Relaxed structures: LiSbTe2

Films of LiSbTe2 with (100) faces were cut to different thicknesses. Each has the bulk's composition, and bare surfaces. Indices refer to the conventional cell of the ordered crystal (P-421m). The in-plane lattice was held at the bulk's, and all atoms relaxed.

The (100) surface of LiSbTe2 (P-421m), 3.7 Å film, relaxed in PBEsol (GPAW):
4
Lattice="7.3457 0 0 0 4.276 0 0 0 16.0301" pbc="T T F"
Te 1.995 3.117 7.229
Sb 0 0.593 8.015
Li 3.673 0.92 8.015
Te 5.35 3.117 8.801

The (100) surface of LiSbTe2 (P-421m), 7.3 Å film, relaxed in PBEsol (GPAW):
8
Lattice="7.3457 0 0 0 4.276 0 0 0 19.6882" pbc="T T F"
Te 1.642 3.194 6.505
Sb 0.33 1.043 8.001
Li 3.426 4.257 8.319
Te 5.62 3.101 9.368
Te 1.948 1.175 10.321
Li 7.099 0.019 11.37
Sb 4.003 3.233 11.687
Te 5.315 1.082 13.184

The (100) surface of LiSbTe2 (P-421m), 11.0 Å film, relaxed in PBEsol (GPAW):
12
Lattice="7.3457 0 0 0 4.276 0 0 0 23.3463" pbc="T T F"
Te 2.035 3.14 6.873
Sb 0.449 1.003 8.066
Li 3.852 1.002 8.456
Te 5.616 3.14 9.283
Te 1.762 1.001 10.612
Li 0 3.139 11.673
Sb 3.673 3.139 11.673
Te 5.584 1.001 12.734
Te 1.73 3.14 14.064
Li 3.493 1.002 14.89
Sb 6.897 1.003 15.28
Te 5.31 3.14 16.473

The (100) surface of LiSbTe2 (P-421m), 14.6 Å film, relaxed in PBEsol (GPAW):
16
Lattice="7.3457 0 0 0 4.276 0 0 0 27.0045" pbc="T T F"
Te 1.891 3.207 6.843
Sb 0.362 1.069 8.089
Li 3.654 1.069 8.466
Te 5.452 3.207 9.207
Te 1.637 1.069 10.611
Sb 3.828 3.207 11.561
Li 7.254 3.207 11.631
Te 5.304 1.069 12.982
Te 1.631 3.207 14.022
Sb 0.156 1.069 15.444
Li 3.581 1.069 15.373
Te 5.31 3.207 16.393
Te 1.779 1.069 17.797
Li 7.327 3.207 18.538
Sb 4.034 3.207 18.915
Te 5.564 1.069 20.162
